Relaxed structures: Ba3Fe2InO9

In Ba3Fe2InO9, one Fe atom in 4 was replaced by Al, Cu or Zn. All runs used one cell of 30 atoms, in which the atoms and the lattice relaxed.

Ba3Fe2InO9 (P-3m1), spin-polarized, relaxed in r2SCAN:
{"group": "P-3m1", "cell": {"a": 5.664, "c": 6.962}, "sites": [["Ba", "1a", 0, 0, 0], ["Ba", "2d", "1/3", "2/3", 0.3256], ["Fe", "2d", "1/3", "2/3", 0.8347], ["In", "1b", 0, 0, 0.5], ["O", "3e", 0, 0.5, 0], ["O", "6i", 0.1768, 0.3536, 0.6818]]}

Ba3Fe2InO9 (P-3m1), spin-polarized, relaxed in PBEsol:
{"group": "P-3m1", "cell": {"a": 5.619, "c": 6.916}, "sites": [["Ba", "1a", 0, 0, 0], ["Ba", "2d", "1/3", "2/3", 0.325], ["Fe", "2d", "1/3", "2/3", 0.8358], ["In", "1b", 0, 0, 0.5], ["O", "3e", 0, 0.5, 0], ["O", "6i", 0.1771, 0.3541, 0.6831]]}

Ba3Fe2InO9 (P-3m1), spin-polarized, relaxed in r2SCAN+rVV10:
{"group": "P-3m1", "cell": {"a": 5.643, "c": 6.934}, "sites": [["Ba", "1a", 0, 0, 0], ["Ba", "2d", "1/3", "2/3", 0.6736], ["Fe", "2d", "1/3", "2/3", 0.1648], ["In", "1b", 0, 0, 0.5], ["O", "3e", 0, 0.5, 0], ["O", "6i", 0.1767, 0.3535, 0.3182]]}

Ba3Fe2InO9 (P-3m1), spin-polarized, relaxed in HISS:
{"group": "P-3m1", "cell": {"a": 5.656, "c": 6.93}, "sites": [["Ba", "1a", 0, 0, 0], ["Ba", "2d", "1/3", "2/3", 0.3273], ["Fe", "2d", "1/3", "2/3", 0.8326], ["In", "1b", 0, 0, 0.5], ["O", "3e", 0, 0.5, 0], ["O", "6i", 0.176, 0.352, 0.6809]]}

Al substituting for Fe in Ba3Fe2InO9 (P-3m1), 1 in 4, spin-polarized, relaxed in r2SCAN:
30
Lattice="5.66 0 0 -2.83 4.9017 0 0 0 13.8966" pbc="T T T"
Fe 2.83 1.634 1.161
O 1.511 0.873 2.174
O 4.149 0.873 2.174
O 2.83 3.157 2.174
Ba 0 3.268 2.283
In 0 0 3.544
Ba 2.83 1.634 4.692
O 0 1.717 4.738
O -1.343 4.043 4.738
O 1.343 4.043 4.738
Al 0 3.268 5.695
Ba 0 0 6.949
O 2.83 0.068 7.003
O 1.474 2.417 7.003
O 4.186 2.417 7.003
Fe 2.83 1.634 8.047
O 1.513 0.874 9.181
O 4.147 0.874 9.181
O 2.83 3.155 9.181
Ba 0 3.268 9.201
In 0 0 10.395
Ba 2.83 1.634 11.607
O 0 1.739 11.697
O -1.324 4.032 11.697
O 1.324 4.032 11.697
Fe 0 3.268 12.743
Ba 0 0 13.893
O -1.409 2.454 13.885
O 1.409 2.454 13.885
O 0 4.895 13.885

Al substituting for Fe in Ba3Fe2InO9 (P-3m1), 1 in 4, spin-polarized, relaxed in PBEsol:
30
Lattice="5.6178 0 0 -2.8089 4.8652 0 0 0 13.7954" pbc="T T T"
Fe 2.809 1.622 1.147
O 1.502 0.867 2.142
O 4.116 0.867 2.142
O 2.809 3.131 2.142
Ba 0 3.243 2.283
In 0 0 3.519
Ba 2.809 1.622 4.672
O 0 1.706 4.698
O -1.332 4.012 4.698
O 1.332 4.012 4.698
Al 0 3.243 5.696
Ba 0 0 6.898
O 2.809 0.058 6.947
O 1.454 2.404 6.947
O 4.163 2.404 6.947
Fe 2.809 1.622 7.982
O 1.503 0.868 9.115
O 4.115 0.868 9.115
O 2.809 3.13 9.115
Ba 0 3.243 9.128
In 0 0 10.315
Ba 2.809 1.622 11.515
O 0 1.73 11.623
O -1.311 4 11.623
O 1.311 4 11.623
Fe 0 3.243 12.659
Ba 0 0 13.788
O -1.396 2.437 13.78
O 1.396 2.437 13.78
O 0 4.856 13.78

Al substituting for Fe in Ba3Fe2InO9 (P-3m1), 1 in 4, spin-polarized, relaxed in r2SCAN+rVV10:
30
Lattice="5.6379 0 0 -2.819 4.8826 0 0 0 13.8391" pbc="T T T"
Fe 2.819 1.628 1.152
O 1.505 0.869 2.164
O 4.133 0.869 2.164
O 2.819 3.145 2.164
Ba 0 3.255 2.283
In 0 0 3.524
Ba 2.819 1.628 4.669
O 0 1.712 4.716
O -1.337 4.027 4.716
O 1.337 4.027 4.716
Al 0 3.255 5.692
Ba 0 0 6.919
O 2.819 0.062 6.971
O 1.463 2.41 6.971
O 4.175 2.41 6.971
Fe 2.819 1.628 8.011
O 1.507 0.87 9.143
O 4.131 0.87 9.143
O 2.819 3.142 9.143
Ba 0 3.255 9.166
In 0 0 10.351
Ba 2.819 1.628 11.554
O 0 1.731 11.649
O -1.32 4.017 11.649
O 1.32 4.017 11.649
Fe 0 3.255 12.695
Ba 0 0 13.836
O -1.405 2.444 13.828
O 1.405 2.444 13.828
O 0 4.877 13.828

Al substituting for Fe in Ba3Fe2InO9 (P-3m1), 1 in 4, spin-polarized, relaxed in HISS:
30
Lattice="5.6378 0 0 -2.8189 4.8825 0 0 0 13.8466" pbc="T T T"
Fe 2.819 1.627 1.14
O 1.515 0.875 2.153
O 4.123 0.875 2.153
O 2.819 3.133 2.153
Ba 0 3.255 2.27
In 0 0 3.551
Ba 2.819 1.627 4.706
O 0 1.703 4.7
O -1.344 4.031 4.7
O 1.344 4.031 4.7
Al 0 3.255 5.583
Ba 0 0 6.931
O 2.819 0.098 7.006
O 1.495 2.392 7.006
O 4.143 2.392 7.006
Fe 2.819 1.627 8.03
Ba 0 3.255 9.138
O 1.503 0.868 9.179
O 4.135 0.868 9.179
O 2.819 3.147 9.179
In 0 0 10.331
Ba 2.819 1.627 11.538
O 0 1.742 11.672
O -1.31 4.011 11.672
O 1.31 4.011 11.672
Fe 0 3.255 12.695
Ba 0 0 13.84
O -1.404 2.444 13.837
O 1.404 2.444 13.837
O 0 4.876 13.837

Cu substituting for Fe in Ba3Fe2InO9 (P-3m1), 1 in 4, spin-polarized, relaxed in r2SCAN:
30
Lattice="5.6708 0 0 -2.8354 4.911 0 0 0 13.9574" pbc="T T T"
Fe 2.835 1.637 1.14
O 1.515 0.875 2.167
O 4.156 0.875 2.167
O 2.835 3.162 2.167
Ba 0 3.274 2.297
In 0 0 3.469
Ba 2.835 1.637 4.741
O 0 1.69 4.711
O -1.372 4.066 4.711
O 1.372 4.066 4.711
Cu 0 3.274 5.777
Ba 0 0 6.969
O 2.835 0.099 7.075
O 1.503 2.406 7.075
O 4.168 2.406 7.075
Fe 2.835 1.637 8.109
O 1.51 0.872 9.249
O 4.161 0.872 9.249
O 2.835 3.168 9.249
Ba 0 3.274 9.226
In 0 0 10.446
Ba 2.835 1.637 11.652
O 0 1.746 11.759
O -1.323 4.038 11.759
O 1.323 4.038 11.759
Fe 0 3.274 12.791
Ba 0 0 13.942
O -1.416 2.456 13.945
O 1.416 2.456 13.945
O 0 4.909 13.945

Cu substituting for Fe in Ba3Fe2InO9 (P-3m1), 1 in 4, spin-polarized, relaxed in PBEsol:
30
Lattice="5.6208 0 0 -2.8104 4.8678 0 0 0 13.8919" pbc="T T T"
Fe 2.81 1.623 1.119
O 1.503 0.868 2.142
O 4.117 0.868 2.142
O 2.81 3.132 2.142
Ba 0 3.245 2.271
In 0 0 3.44
Ba 2.81 1.623 4.743
O 0 1.675 4.701
O -1.36 4.03 4.701
O 1.36 4.03 4.701
Cu 0 3.245 5.772
Ba 0 0 6.949
O 2.81 0.084 7.042
O 1.478 2.392 7.042
O 4.143 2.392 7.042
Fe 2.81 1.623 8.054
O 1.498 0.865 9.207
O 4.122 0.865 9.207
O 2.81 3.138 9.207
Ba 0 3.245 9.168
In 0 0 10.396
Ba 2.81 1.623 11.585
O 0 1.731 11.717
O -1.311 4.002 11.717
O 1.311 4.002 11.717
Fe 0 3.245 12.733
Ba 0 0 13.871
O -1.402 2.436 13.878
O 1.402 2.436 13.878
O 0 4.865 13.878

Cu substituting for Fe in Ba3Fe2InO9 (P-3m1), 1 in 4, spin-polarized, relaxed in r2SCAN+rVV10:
30
Lattice="5.6474 0 0 -2.8237 4.8908 0 0 0 13.8952" pbc="T T T"
Fe 2.824 1.63 1.132
O 1.508 0.871 2.16
O 4.139 0.871 2.16
O 2.824 3.149 2.16
Ba 0 3.261 2.297
In 0 0 3.457
Ba 2.824 1.63 4.715
O 0 1.688 4.69
O -1.362 4.047 4.69
O 1.362 4.047 4.69
Cu 0 3.261 5.77
Ba 0 0 6.936
O 2.824 0.09 7.034
O 1.49 2.4 7.034
O 4.158 2.4 7.034
Fe 2.824 1.63 8.071
O 1.504 0.868 9.204
O 4.143 0.868 9.204
O 2.824 3.154 9.204
Ba 0 3.261 9.188
In 0 0 10.4
Ba 2.824 1.63 11.596
O 0 1.738 11.705
O -1.318 4.022 11.705
O 1.318 4.022 11.705
Fe 0 3.261 12.741
Ba 0 0 13.881
O -1.41 2.446 13.883
O 1.41 2.446 13.883
O 0 4.889 13.883

Cu substituting for Fe in Ba3Fe2InO9 (P-3m1), 1 in 4, spin-polarized, relaxed in HISS:
30
Lattice="5.646 0 0 -2.823 4.8896 0 0 0 13.907" pbc="T T T"
Fe 2.823 1.63 1.128
O 1.512 0.873 2.154
O 4.134 0.873 2.154
O 2.823 3.144 2.154
Ba 0 3.26 2.285
In 0 0 3.465
Ba 2.823 1.63 4.742
O 0 1.685 4.682
O -1.364 4.047 4.682
O 1.364 4.047 4.682
Cu 0 3.26 5.683
Ba 0 0 6.957
O 2.823 0.118 7.056
O 1.514 2.386 7.056
O 4.132 2.386 7.056
Fe 2.823 1.63 8.089
O 1.5 0.866 9.24
O 4.146 0.866 9.24
O 2.823 3.158 9.24
Ba 0 3.26 9.171
In 0 0 10.376
Ba 2.823 1.63 11.582
O 0 1.747 11.733
O -1.31 4.016 11.733
O 1.31 4.016 11.733
Fe 0 3.26 12.748
Ba 0 0 13.892
O 2.823 0.005 13.903
O 1.416 2.442 13.903
O 4.23 2.442 13.903

Zn substituting for Fe in Ba3Fe2InO9 (P-3m1), 1 in 4, spin-polarized, relaxed in r2SCAN:
30
Lattice="5.6738 0 0 -2.8369 4.9137 0 0 0 14.0668" pbc="T T T"
Fe 2.837 1.638 1.125
O 1.52 0.877 2.153
O 4.154 0.877 2.153
O 2.837 3.159 2.153
Ba 0 3.276 2.268
In 0 0 3.445
O 0 1.67 4.716
O -1.391 4.079 4.716
O 1.391 4.079 4.716
Ba 2.837 1.638 4.784
Zn 0 3.276 5.899
Ba 0 0 7.058
O 2.837 0.118 7.168
O 1.521 2.398 7.168
O 4.153 2.398 7.168
Fe 2.837 1.638 8.193
O 1.508 0.871 9.345
O 4.166 0.871 9.345
O 2.837 3.172 9.345
Ba 0 3.276 9.327
In 0 0 10.535
Ba 2.837 1.638 11.742
O 0 1.748 11.856
O -1.323 4.04 11.856
O 1.323 4.04 11.856
Fe 0 3.276 12.883
Ba 0 0 14.034
O 2.837 0 14.043
O -1.418 2.457 14.043
O 1.418 2.457 14.043

Zn substituting for Fe in Ba3Fe2InO9 (P-3m1), 1 in 4, spin-polarized, relaxed in PBEsol:
30
Lattice="5.6369 0 0 -2.8184 4.8817 0 0 0 13.9488" pbc="T T T"
Fe 2.818 1.627 1.116
O 1.515 0.875 2.117
O 4.122 0.875 2.117
O 2.818 3.133 2.117
Ba 0 3.254 2.278
In 0 0 3.436
O 0 1.666 4.669
O -1.376 4.049 4.669
O 1.376 4.049 4.669
Ba 2.818 1.627 4.762
Zn 0 3.254 5.847
Ba 0 0 6.983
O 2.818 0.112 7.105
O 1.506 2.385 7.105
O 4.131 2.385 7.105
Fe 2.818 1.627 8.12
Ba 0 3.254 9.237
O 1.501 0.867 9.273
O 4.136 0.867 9.273
O 2.818 3.149 9.273
In 0 0 10.447
Ba 2.818 1.627 11.637
O 0 1.742 11.769
O -1.309 4.01 11.769
O 1.309 4.01 11.769
Fe 0 3.254 12.788
Ba 0 0 13.916
O -1.403 2.445 13.92
O 1.403 2.445 13.92
O 0 4.874 13.92

Zn substituting for Fe in Ba3Fe2InO9 (P-3m1), 1 in 4, spin-polarized, relaxed in r2SCAN+rVV10:
30
Lattice="5.6517 0 0 -2.8258 4.8945 0 0 0 14.0038" pbc="T T T"
Fe 2.826 1.631 1.116
O 1.514 0.874 2.145
O 4.138 0.874 2.145
O 2.826 3.146 2.145
Ba 0 3.263 2.271
In 0 0 3.431
O 0 1.666 4.694
O -1.383 4.061 4.694
O 1.383 4.061 4.694
Ba 2.826 1.631 4.759
Zn 0 3.263 5.884
Ba 0 0 7.022
O 2.826 0.114 7.131
O 1.511 2.39 7.131
O 4.14 2.39 7.131
Fe 2.826 1.631 8.154
O 1.503 0.868 9.302
O 4.149 0.868 9.302
O 2.826 3.159 9.302
Ba 0 3.263 9.287
In 0 0 10.489
Ba 2.826 1.631 11.684
O 0 1.74 11.803
O -1.319 4.024 11.803
O 1.319 4.024 11.803
Fe 0 3.263 12.831
Ba 0 0 13.972
O -1.412 2.448 13.981
O 1.412 2.448 13.981
O 0 4.894 13.981

Zn substituting for Fe in Ba3Fe2InO9 (P-3m1), 1 in 4, spin-polarized, relaxed in HISS:
30
Lattice="5.6398 0 0 -2.8199 4.8842 0 0 0 14.1205" pbc="T T T"
Fe 2.82 1.628 1.108
O 1.501 0.867 2.151
O 4.139 0.867 2.151
O 2.82 3.151 2.151
Ba 0 3.256 2.217
In 0 0 3.395
O 0 1.657 4.719
O -1.385 4.055 4.719
O 1.385 4.055 4.719
Ba 2.82 1.628 4.835
Zn 0 3.256 6.03
Ba 0 0 7.153
O 2.82 0.126 7.214
O 1.519 2.379 7.214
O 4.121 2.379 7.214
Fe 2.82 1.628 8.251
O 1.497 0.864 9.382
O 4.143 0.864 9.382
O 2.82 3.155 9.382
Ba 0 3.256 9.377
In 0 0 10.557
Ba 2.82 1.628 11.764
O 0 1.726 11.892
O -1.325 4.021 11.892
O 1.325 4.021 11.892
Fe 0 3.256 12.924
Ba 0 0 14.07
O 2.82 0.013 14.097
O 1.422 2.435 14.097
O 4.218 2.435 14.097
